Relaxed structures from a DFT study of Hf on Al's site in MgAl2O4 (Fd-3m)

They can include metastable forms and reference structures, such as a clean host or a free molecule. Learned potentials proposed many of the starting structures, and made any amorphous part.

A periodic cell (Al23HfMg12O48, net moment 1 μB), relaxed in DD-RSH-CAM:
84
Lattice="-8.0847 -4.0424 4.0424 -4.0424 4.0424 8.0847 -4.0424 8.0847 -4.0424" pbc="T T T"
Al -3.996 6.142 -1.963
O -5.926 6.178 -1.921
O -9.927 3.972 -0.13
O -4.17 6.195 -0.079
O -5.974 7.957 -0.111
Al -2.022 2.022 -0.002
Al -8.042 4.053 -0.038
Al -6.061 6.064 -0.001
O -3.924 1.903 0.116
O -6.15 4.171 0.112
O -7.952 5.932 0.079
Mg -7.073 1.014 1.011
Mg -11.149 5.002 0.965
Mg -7.058 9.118 0.978
O -3.929 0.11 1.907
O -2.141 1.905 1.909
O -7.953 4.126 1.867
O -6.198 5.95 1.921
Al -2.026 0 2.022
O -10.176 1.956 1.983
Al -4.041 2.021 2.021
Al -6.055 4.042 2.021
Al -8.127 5.987 1.963
O -8.247 7.924 1.989
Al -10.032 0.052 2.072
O -5.94 2.136 2.133
O -4.152 3.932 2.135
O -10.032 6.127 2.057
O -8.164 -0.111 2.164
O -12.254 3.96 2.175
Mg -5.053 -1.015 3.031
Mg -9.059 3.082 3.074
Mg -5.048 7.073 3.051
O -8.21 -1.922 3.916
O -9.97 -0.112 3.946
O -4.157 2.14 3.925
O -5.945 3.926 3.93
O -8.329 5.96 3.864
O -10.21 7.83 3.857
Al -8.084 0 4.041
Al -6.061 2.02 4.043
Al -4.038 4.044 4.042
Al -10.192 5.976 3.99
Hf -8.09 8.091 4.041
O -6.197 0.111 4.135
Al -12.167 4.031 4.08
O -7.958 1.921 4.165
O -10.278 4.113 4.171
O -12.071 5.9 4.166
O -5.965 8.334 4.224
O -7.833 10.216 4.221
Mg -7.075 5.041 5.048
Mg -11.117 9.097 5.031
Mg -11.112 1.014 5.052
O -8.005 0.109 5.917
O -3.924 4.157 5.947
O -10.221 5.943 5.934
Al -6.137 -0.054 6.008
O -6.176 1.883 5.96
O -12.023 4.157 5.977
Al -8.087 2.023 6.063
Al -10.116 4.039 6.07
Al -12.125 6.063 6.063
O -12.226 7.969 6.148
Al -14.135 8.089 6.056
O -7.922 8.247 6.094
O -9.994 2.135 6.184
O -8.2 3.927 6.179
O -14.029 6.184 6.193
O -5.95 6.202 6.164
Mg -9.093 -1.015 7.073
Mg -5.05 3.042 7.078
Mg -9.108 7.052 7.107
O -8.199 2.137 7.966
O -9.991 3.93 7.974
O -12.18 6.224 7.961
Al -10.104 2.021 8.084
Al -8.085 4.04 8.085
Al -14.058 6.15 8.135
O -10.217 0.111 8.195
O -12.009 1.905 8.202
O -6.18 4.159 8.196
O -10.214 1.907 9.984
Al -12.121 2.018 10.104

A periodic cell (Al23HfMg12O48, charge -1), relaxed in DD-RSH-CAM:
84
Lattice="-8.0847 -4.0424 4.0424 -4.0424 4.0424 8.0847 -4.0424 8.0847 -4.0424" pbc="T T T"
O -5.94 6.204 -1.912
Al -3.959 6.195 -1.94
O -3.785 4.425 -1.827
O -9.95 3.954 -0.141
Al -8.025 4.014 -0.067
O -5.996 7.977 -0.11
Al -1.994 2.027 0.019
O -7.958 5.905 0.028
Al -6.05 6.05 -0.022
O -4.173 6.257 -0.049
O -3.909 1.916 0.128
O -6.121 4.143 0.055
Mg -7.068 1.041 1.01
Mg -11.146 4.994 0.973
Mg -7.106 9.087 1.024
O -7.934 4.1 1.791
O -3.938 0.129 1.912
O -2.137 1.917 1.922
O -10.087 2.015 1.948
O -6.182 5.937 1.872
Al -8.147 5.982 1.883
Al -2.036 0.011 2.038
Al -4.04 2.041 2.021
Al -6.05 4.05 1.991
O -8.259 7.843 1.976
Al -10.018 0.078 2.126
O -5.936 2.153 2.143
O -4.148 3.947 2.143
O -10.102 6.149 2.058
O -8.141 -0.089 2.182
O -12.26 3.988 2.191
Mg -5.058 -0.997 3.032
Mg -5.047 7.035 3.039
Mg -9.009 3.137 3.079
O -8.314 5.854 3.661
O -4.159 2.156 3.938
O -5.959 3.965 3.941
O -10.137 7.898 3.886
O -8.166 -1.901 3.955
O -9.925 -0.095 3.994
Al -10.177 5.966 3.998
Al -8.056 0.015 4.066
O -6.183 0.139 4.142
Al -6.059 2.061 4.058
Al -12.185 4.054 4.095
Al -4.055 4.058 4.055
O -7.946 1.943 4.184
O -10.284 4.111 4.177
O -12.069 5.921 4.168
Hf -8.074 7.936 4.191
O -6.014 8.251 4.241
O -7.895 10.164 4.283
Mg -11.125 1.027 5.034
Mg -7.149 5.187 5.096
Mg -11.132 9.108 5.069
O -7.977 0.138 5.947
Al -6.092 -0.043 6.02
O -6.153 1.899 5.97
O -12.061 4.14 5.978
O -3.912 4.157 5.963
O -10.294 5.891 5.959
Al -8.074 2.038 6.077
Al -10.132 4.035 6.082
Al -12.148 6.04 6.067
O -12.245 7.949 6.138
Al -14.144 8.077 6.059
O -9.999 2.135 6.196
O -8.206 3.926 6.192
O -14.056 6.171 6.196
O -5.865 6.187 6.242
Mg -8.993 7.041 6.935
Mg -9.088 -1.001 7.073
Mg -5.035 3.04 7.099
O -12.216 6.188 7.944
O -8.195 2.145 7.982
O -9.995 3.927 7.991
Al -10.102 2.024 8.093
Al -8.083 4.061 8.088
Al -14.098 6.126 8.138
O -10.218 0.118 8.201
O -12.002 1.91 8.218
O -6.17 4.162 8.218
O -10.207 1.908 9.994
Al -12.105 2.029 10.134

A periodic cell (Al23HfMg12O48, charge -2, net moment 1 μB), relaxed in DD-RSH-CAM:
84
Lattice="-8.0847 -4.0424 4.0424 -4.0424 4.0424 8.0847 -4.0424 8.0847 -4.0424" pbc="T T T"
Al -3.949 6.175 -1.954
O -5.937 6.188 -1.93
O -3.738 4.387 -1.839
O -9.937 3.979 -0.154
Al -8.011 4.029 -0.09
O -4.194 6.233 -0.065
O -6.016 7.962 -0.118
Al -1.986 2.034 0.021
O -6.112 4.127 0.012
O -7.956 5.904 0.023
Al -6.054 6.031 -0.04
O -3.905 1.916 0.123
Mg -7.094 1.046 0.999
Mg -11.157 4.971 0.971
Mg -7.101 9.078 1.036
O -7.911 4.079 1.762
O -6.171 5.888 1.817
O -3.936 0.125 1.906
O -2.137 1.915 1.92
Al -8.137 5.961 1.911
Al -2.035 -0.002 2.031
Al -4.035 2.033 2.017
O -10.106 2.109 2.022
Al -6.04 4.034 1.963
O -10.12 6.143 2.007
O -8.272 7.837 1.972
Al -10.135 8.022 1.992
Al -9.986 0.132 2.142
O -5.925 2.14 2.129
O -4.136 3.934 2.131
O -8.115 -0.079 2.217
O -12.282 3.979 2.19
Mg -5.058 -0.999 3.039
Mg -8.997 3.242 3.131
Mg -5.206 7.036 3.135
O -8.465 5.683 3.662
O -4.148 2.149 3.937
O -5.943 3.942 3.925
O -10.156 7.836 3.855
O -8.157 -1.899 3.97
O -9.911 -0.079 4.012
Al -4.055 4.065 4.049
Al -10.216 5.961 3.991
Al -8.047 0.023 4.081
O -6.178 0.151 4.146
Al -6.052 2.057 4.059
Al -12.218 4.029 4.117
O -7.938 1.965 4.189
O -10.365 4.079 4.217
O -12.104 5.904 4.172
Hf -7.965 7.862 4.163
O -7.861 10.179 4.266
Mg -11.129 1.046 5.034
Mg -7.102 5.229 5.026
Mg -11.092 9.078 5.026
O -7.981 0.151 5.949
O -6.146 1.9 5.981
O -12.115 4.127 6.015
O -3.909 4.158 5.961
O -10.311 5.888 5.957
Al -8.068 2.056 6.075
Al -10.164 4.034 6.088
Al -12.168 6.03 6.073
O -12.245 7.962 6.112
O -9.998 2.14 6.202
O -8.202 3.942 6.185
O -14.058 6.188 6.19
O -5.847 6.189 6.28
Mg -8.993 7.036 6.921
Mg -9.088 -0.999 7.069
Mg -5.023 3.036 7.105
O -12.193 6.233 7.934
O -8.191 2.149 7.979
O -9.996 3.934 7.991
Al -10.11 2.033 8.092
Al -8.079 4.065 8.073
O -10.221 0.125 8.191
O -12.004 1.916 8.222
O -6.166 4.158 8.219
Al -14.082 6.174 8.178
O -13.967 4.387 8.39
O -10.208 1.915 9.991
Al -10.096 -0.002 10.093
Al -12.106 2.034 10.141
